Relaxed structures: NiTiO3

In NiTiO3, one Ni atom in 8 was replaced by Si, Ge or As. All runs used one cell of 40 atoms, in which the atoms and the lattice relaxed.

Si substituting for Ni in NiTiO3 (R-3), 1 in 8, spin-polarized, not the ground state, relaxed in r2SCAN:
{"group": "R3", "cell": {"a": 10.007, "c": 13.657}, "sites": [["Ni", "3a", 0, 0, 0.1497], ["Ni", "9b", 0.0003, 0.5011, 0.1503], ["Ni", "9b", 0.0008, 0.5015, 0.8494], ["O", "9b", 0.0079, 0.1457, 0.7572], ["O", "9b", 0.0085, 0.6847, 0.0773], ["O", "9b", 0.0087, 0.1824, 0.0813], ["O", "9b", 0.0152, 0.3354, 0.5886], ["O", "9b", 0.0169, 0.8378, 0.5867], ["O", "9b", 0.1571, 0.1513, 0.9118], ["O", "9b", 0.1606, 0.1505, 0.252], ["O", "9b", 0.1723, 0.4901, 0.0794], ["Si", "3a", 0, 0, 0.8478], ["Ti", "3a", 0, 0, 0.3542], ["Ti", "3a", 0, 0, 0.6397], ["Ti", "9b", 0.0015, 0.5003, 0.6452], ["Ti", "9b", 0.0036, 0.4971, 0.357]]}

Si substituting for Ni in NiTiO3 (R-3), 1 in 8, spin-polarized, not the ground state, relaxed in PBEsol:
{"group": "R3", "cell": {"a": 9.971, "c": 13.506}, "sites": [["Ni", "3a", 0, 0, 0.1516], ["Ni", "9b", 0.0005, 0.501, 0.8485], ["Ni", "9b", 0.1664, 0.8326, 0.4842], ["O", "9b", 0.0079, 0.1811, 0.0824], ["O", "9b", 0.008, 0.6829, 0.0772], ["O", "9b", 0.0081, 0.1464, 0.7569], ["O", "9b", 0.014, 0.3346, 0.5882], ["O", "9b", 0.0163, 0.8374, 0.5856], ["O", "9b", 0.1581, 0.1519, 0.9132], ["O", "9b", 0.1606, 0.1526, 0.2513], ["O", "9b", 0.1706, 0.4898, 0.0797], ["Si", "3a", 0, 0, 0.848], ["Ti", "3a", 0, 0, 0.3525], ["Ti", "3a", 0, 0, 0.6383], ["Ti", "9b", 0.0021, 0.4965, 0.3561], ["Ti", "9b", 0.1658, 0.3339, 0.98]]}

Si substituting for Ni in NiTiO3 (R-3), 1 in 8, spin-polarized, not the ground state, relaxed in r2SCAN+rVV10:
{"group": "R3", "cell": {"a": 9.987, "c": 13.601}, "sites": [["Ni", "3a", 0, 0, 0.1497], ["Ni", "9b", 0.0002, 0.501, 0.1501], ["Ni", "9b", 0.0008, 0.5014, 0.8495], ["O", "9b", 0.0081, 0.1459, 0.7572], ["O", "9b", 0.0086, 0.6843, 0.0776], ["O", "9b", 0.0089, 0.1822, 0.0815], ["O", "9b", 0.015, 0.3353, 0.5883], ["O", "9b", 0.0167, 0.8375, 0.5865], ["O", "9b", 0.1575, 0.1511, 0.9122], ["O", "9b", 0.1604, 0.1507, 0.2518], ["O", "9b", 0.172, 0.49, 0.0796], ["Si", "3a", 0, 0, 0.8479], ["Ti", "3a", 0, 0, 0.3541], ["Ti", "3a", 0, 0, 0.6397], ["Ti", "9b", 0.0013, 0.5004, 0.6453], ["Ti", "9b", 0.0031, 0.4971, 0.3567]]}

Ge substituting for Ni in NiTiO3 (R-3), 1 in 8, spin-polarized, not the ground state, relaxed in r2SCAN:
{"group": "R3", "cell": {"a": 10.045, "c": 13.722}, "sites": [["Ge", "3a", 0, 0, 0.8501], ["Ni", "3a", 0, 0, 0.1499], ["Ni", "9b", 0.0014, 0.5012, 0.8499], ["Ni", "9b", 0.0027, 0.5018, 0.1498], ["O", "9b", 0.0068, 0.15, 0.7529], ["O", "9b", 0.0081, 0.182, 0.0809], ["O", "9b", 0.0084, 0.6574, 0.7451], ["O", "9b", 0.016, 0.3372, 0.5878], ["O", "9b", 0.0166, 0.8385, 0.5862], ["O", "9b", 0.159, 0.1505, 0.2522], ["O", "9b", 0.1686, 0.1607, 0.9155], ["O", "9b", 0.1728, 0.4902, 0.0795], ["Ti", "3a", 0, 0, 0.3532], ["Ti", "3a", 0, 0, 0.6389], ["Ti", "9b", 0.0005, 0.4983, 0.356], ["Ti", "9b", 0.1661, 0.3367, 0.9801]]}

Ge substituting for Ni in NiTiO3 (R-3), 1 in 8, spin-polarized, not the ground state, relaxed in PBEsol:
{"group": "R3", "cell": {"a": 10.009, "c": 13.575}, "sites": [["Ge", "3a", 0, 0, 0.8499], ["Ni", "3a", 0, 0, 0.1515], ["Ni", "9b", 0.0014, 0.5009, 0.8489], ["Ni", "9b", 0.0024, 0.5019, 0.1506], ["O", "9b", 0.0056, 0.1502, 0.7527], ["O", "9b", 0.0074, 0.1807, 0.0819], ["O", "9b", 0.0076, 0.6579, 0.745], ["O", "9b", 0.0148, 0.3362, 0.5876], ["O", "9b", 0.0154, 0.8373, 0.5852], ["O", "9b", 0.1594, 0.152, 0.2519], ["O", "9b", 0.1689, 0.1613, 0.916], ["O", "9b", 0.1713, 0.4905, 0.0799], ["Ti", "3a", 0, 0, 0.3518], ["Ti", "3a", 0, 0, 0.6375], ["Ti", "9b", 0.1645, 0.3334, 0.6886], ["Ti", "9b", 0.1659, 0.3379, 0.9817]]}

Ge substituting for Ni in NiTiO3 (R-3), 1 in 8, spin-polarized, not the ground state, relaxed in r2SCAN+rVV10:
{"group": "R3", "cell": {"a": 10.025, "c": 13.667}, "sites": [["Ge", "3a", 0, 0, 0.85], ["Ni", "3a", 0, 0, 0.1498], ["Ni", "9b", 0.0013, 0.501, 0.8499], ["Ni", "9b", 0.0025, 0.502, 0.1497], ["O", "9b", 0.0066, 0.15, 0.7529], ["O", "9b", 0.0081, 0.6573, 0.7453], ["O", "9b", 0.0082, 0.1818, 0.0811], ["O", "9b", 0.016, 0.337, 0.5877], ["O", "9b", 0.0161, 0.8379, 0.5861], ["O", "9b", 0.1589, 0.1507, 0.2521], ["O", "9b", 0.1686, 0.1606, 0.9155], ["O", "9b", 0.1726, 0.4903, 0.0797], ["Ti", "3a", 0, 0, 0.3533], ["Ti", "3a", 0, 0, 0.6386], ["Ti", "9b", 0.0004, 0.4981, 0.3559], ["Ti", "9b", 0.1663, 0.3366, 0.9802]]}

As substituting for Ni in NiTiO3 (R-3), 1 in 8, spin-polarized, not the ground state, relaxed in r2SCAN:
{"group": "R3", "cell": {"a": 10.116, "c": 13.881}, "sites": [["As", "3a", 0, 0, 0.8339], ["Ni", "3a", 0, 0, 0.1512], ["Ni", "9b", 0.0028, 0.4999, 0.8499], ["Ni", "9b", 0.0057, 0.5033, 0.1516], ["O", "9b", 0.0057, 0.1807, 0.0798], ["O", "9b", 0.0059, 0.1509, 0.7478], ["O", "9b", 0.0061, 0.6563, 0.7504], ["O", "9b", 0.0128, 0.8393, 0.5846], ["O", "9b", 0.0181, 0.341, 0.5865], ["O", "9b", 0.1422, 0.6761, 0.5896], ["O", "9b", 0.1548, 0.1493, 0.2537], ["O", "9b", 0.1732, 0.49, 0.0804], ["Ti", "3a", 0, 0, 0.354], ["Ti", "3a", 0, 0, 0.6333], ["Ti", "9b", 0.1628, 0.822, 0.6882], ["Ti", "9b", 0.1661, 0.3415, 0.9799]]}

As substituting for Ni in NiTiO3 (R-3), 1 in 8, spin-polarized, not the ground state, relaxed in PBEsol:
{"group": "R3", "cell": {"a": 10.06, "c": 13.695}, "sites": [["As", "3a", 0, 0, 0.8418], ["Ni", "3a", 0, 0, 0.1519], ["Ni", "9b", 0.0027, 0.5, 0.8488], ["Ni", "9b", 0.005, 0.5035, 0.152], ["O", "9b", 0.0047, 0.1524, 0.7473], ["O", "9b", 0.0057, 0.6561, 0.75], ["O", "9b", 0.0064, 0.1799, 0.0803], ["O", "9b", 0.0121, 0.8371, 0.5843], ["O", "9b", 0.0172, 0.3398, 0.5856], ["O", "9b", 0.1473, 0.6756, 0.5874], ["O", "9b", 0.1556, 0.1502, 0.2532], ["O", "9b", 0.1723, 0.4906, 0.081], ["Ti", "3a", 0, 0, 0.3539], ["Ti", "3a", 0, 0, 0.6352], ["Ti", "9b", 0.1636, 0.8264, 0.6884], ["Ti", "9b", 0.1659, 0.34, 0.9806]]}

As substituting for Ni in NiTiO3 (R-3), 1 in 8, spin-polarized, not the ground state, relaxed in r2SCAN+rVV10:
{"group": "R3", "cell": {"a": 10.093, "c": 13.802}, "sites": [["As", "3a", 0, 0, 0.8367], ["Ni", "3a", 0, 0, 0.1508], ["Ni", "9b", 0.0027, 0.4999, 0.8501], ["Ni", "9b", 0.0056, 0.5033, 0.1511], ["O", "9b", 0.0058, 0.1512, 0.7482], ["O", "9b", 0.006, 0.6561, 0.7501], ["O", "9b", 0.0061, 0.1807, 0.0799], ["O", "9b", 0.0128, 0.839, 0.5848], ["O", "9b", 0.018, 0.3406, 0.5864], ["O", "9b", 0.1432, 0.6761, 0.5886], ["O", "9b", 0.1548, 0.1496, 0.2535], ["O", "9b", 0.1731, 0.4899, 0.0807], ["Ti", "3a", 0, 0, 0.3541], ["Ti", "3a", 0, 0, 0.6342], ["Ti", "9b", 0.1631, 0.8234, 0.6883], ["Ti", "9b", 0.1663, 0.3411, 0.9798]]}
